Relaxed structures: Y2PTe

In Y2PTe, one Y atom in 14 (3-fold site) was replaced by Zr or La. All runs used one cell of 28 atoms, in which the atoms and the lattice relaxed.

Y2PTe (R3m), relaxed in HSEsol:
{"group": "R3m", "cell": {"a": 4.029, "c": 21.447}, "sites": [["P", "3a", 0, 0, 0.4049], ["Te", "3a", 0, 0, 0.2357], ["Y", "3a", 0, 0, 0.8062], ["Y", "3a", 0, 0, 0.9995]]}

Zr substituting for Y (3-fold site) in Y2PTe (R3m), 1 in 14, relaxed in r2SCAN:
{"group": "R3", "cell": {"a": 10.75, "c": 21.592}, "sites": [["P", "3a", 0, 0, 0.5481], ["P", "9b", 0.0488, 0.8105, 0.2147], ["P", "9b", 0.147, 0.4336, 0.549], ["Te", "3a", 0, 0, 0.3793], ["Te", "9b", 0.0463, 0.8153, 0.0432], ["Te", "9b", 0.1439, 0.4291, 0.3784], ["Y", "3a", 0, 0, 0.1428], ["Y", "9b", 0.0485, 0.81, 0.8098], ["Y", "9b", 0.0486, 0.8084, 0.6158], ["Y", "9b", 0.1379, 0.4269, 0.1433], ["Y", "9b", 0.1431, 0.4264, 0.9495], ["Zr", "3a", 0, 0, 0.9428]]}

Zr substituting for Y (3-fold site) in Y2PTe (R3m), 1 in 14, relaxed in PBEsol:
{"group": "R3", "cell": {"a": 10.589, "c": 21.342}, "sites": [["P", "3a", 0, 0, 0.0237], ["P", "9b", 0.0465, 0.2327, 0.6893], ["P", "9b", 0.1438, 0.7153, 0.0236], ["Te", "3a", 0, 0, 0.1919], ["Te", "9b", 0.048, 0.2374, 0.8595], ["Te", "9b", 0.1488, 0.7129, 0.1948], ["Y", "3a", 0, 0, 0.4287], ["Y", "9b", 0.0447, 0.2398, 0.0951], ["Y", "9b", 0.0496, 0.2398, 0.2883], ["Y", "9b", 0.1419, 0.7151, 0.6221], ["Y", "9b", 0.1429, 0.7151, 0.4287], ["Zr", "3a", 0, 0, 0.6274]]}

Zr substituting for Y (3-fold site) in Y2PTe (R3m), 1 in 14, relaxed in HSE06:
{"group": "R3", "cell": {"a": 10.701, "c": 21.515}, "sites": [["P", "3a", 0, 0, 0.0234], ["P", "9b", 0.0467, 0.2333, 0.6892], ["P", "9b", 0.1439, 0.7155, 0.0234], ["Te", "3a", 0, 0, 0.192], ["Te", "9b", 0.0481, 0.2374, 0.8597], ["Te", "9b", 0.1491, 0.7127, 0.1949], ["Y", "3a", 0, 0, 0.4286], ["Y", "9b", 0.0441, 0.24, 0.0949], ["Y", "9b", 0.0503, 0.2407, 0.2885], ["Y", "9b", 0.1416, 0.7156, 0.6222], ["Y", "9b", 0.1436, 0.7151, 0.4284], ["Zr", "3a", 0, 0, 0.6287]]}

Zr substituting for Y (3-fold site) in Y2PTe (R3m), 1 in 14, relaxed in HSEsol:
{"group": "R3", "cell": {"a": 10.607, "c": 21.341}, "sites": [["P", "3a", 0, 0, 0.4521], ["P", "9b", 0.0467, 0.2331, 0.1178], ["P", "9b", 0.1438, 0.7154, 0.452], ["Te", "3a", 0, 0, 0.6205], ["Te", "9b", 0.0481, 0.2373, 0.2882], ["Te", "9b", 0.1491, 0.7127, 0.6234], ["Y", "3a", 0, 0, 0.8573], ["Y", "9b", 0.0442, 0.24, 0.5236], ["Y", "9b", 0.0501, 0.2405, 0.7168], ["Y", "9b", 0.1417, 0.7155, 0.0507], ["Y", "9b", 0.1434, 0.7151, 0.8572], ["Zr", "3a", 0, 0, 0.0566]]}

La substituting for Y (3-fold site) in Y2PTe (R3m), 1 in 14, relaxed in r2SCAN:
{"group": "R3", "cell": {"a": 10.848, "c": 21.81}, "sites": [["La", "3a", 0, 0, 0.0497], ["P", "3a", 0, 0, 0.4521], ["P", "9b", 0.049, 0.245, 0.1206], ["P", "9b", 0.1422, 0.7134, 0.4521], ["Te", "3a", 0, 0, 0.6224], ["Te", "9b", 0.047, 0.238, 0.2885], ["Te", "9b", 0.1377, 0.715, 0.6195], ["Y", "3a", 0, 0, 0.8568], ["Y", "9b", 0.0464, 0.2373, 0.7182], ["Y", "9b", 0.0492, 0.2366, 0.5242], ["Y", "9b", 0.1434, 0.7139, 0.0514], ["Y", "9b", 0.1434, 0.7137, 0.8572]]}

La substituting for Y (3-fold site) in Y2PTe (R3m), 1 in 14, relaxed in PBEsol:
{"group": "R3", "cell": {"a": 10.688, "c": 21.552}, "sites": [["La", "3a", 0, 0, 0.9507], ["P", "3a", 0, 0, 0.5478], ["P", "9b", 0.0469, 0.8088, 0.2142], ["P", "9b", 0.1378, 0.4222, 0.5459], ["Te", "3a", 0, 0, 0.3778], ["Te", "9b", 0.0484, 0.8042, 0.0472], ["Te", "9b", 0.1423, 0.4284, 0.3786], ["Y", "3a", 0, 0, 0.1427], ["Y", "9b", 0.0471, 0.8101, 0.6156], ["Y", "9b", 0.0471, 0.8099, 0.8092], ["Y", "9b", 0.1425, 0.4295, 0.9487], ["Y", "9b", 0.1462, 0.4303, 0.1422]]}

La substituting for Y (3-fold site) in Y2PTe (R3m), 1 in 14, relaxed in HSE06:
{"group": "R3", "cell": {"a": 10.801, "c": 21.734}, "sites": [["La", "3a", 0, 0, 0.0499], ["P", "3a", 0, 0, 0.4521], ["P", "9b", 0.049, 0.245, 0.1207], ["P", "9b", 0.1422, 0.7134, 0.4522], ["Te", "3a", 0, 0, 0.6223], ["Te", "9b", 0.047, 0.238, 0.2883], ["Te", "9b", 0.1377, 0.7149, 0.6193], ["Y", "3a", 0, 0, 0.8571], ["Y", "9b", 0.0466, 0.2377, 0.7181], ["Y", "9b", 0.0491, 0.2366, 0.5243], ["Y", "9b", 0.1432, 0.714, 0.0513], ["Y", "9b", 0.1435, 0.7138, 0.8572]]}

La substituting for Y (3-fold site) in Y2PTe (R3m), 1 in 14, relaxed in HSEsol:
{"group": "R3", "cell": {"a": 10.707, "c": 21.559}, "sites": [["La", "3a", 0, 0, 0.9503], ["P", "3a", 0, 0, 0.5479], ["P", "9b", 0.0468, 0.8089, 0.2144], ["P", "9b", 0.1374, 0.4217, 0.5459], ["Te", "3a", 0, 0, 0.3777], ["Te", "9b", 0.0483, 0.8042, 0.0473], ["Te", "9b", 0.1423, 0.4286, 0.3784], ["Y", "3a", 0, 0, 0.1427], ["Y", "9b", 0.0472, 0.8102, 0.8092], ["Y", "9b", 0.0473, 0.8099, 0.6156], ["Y", "9b", 0.1423, 0.429, 0.9487], ["Y", "9b", 0.146, 0.4302, 0.1422]]}
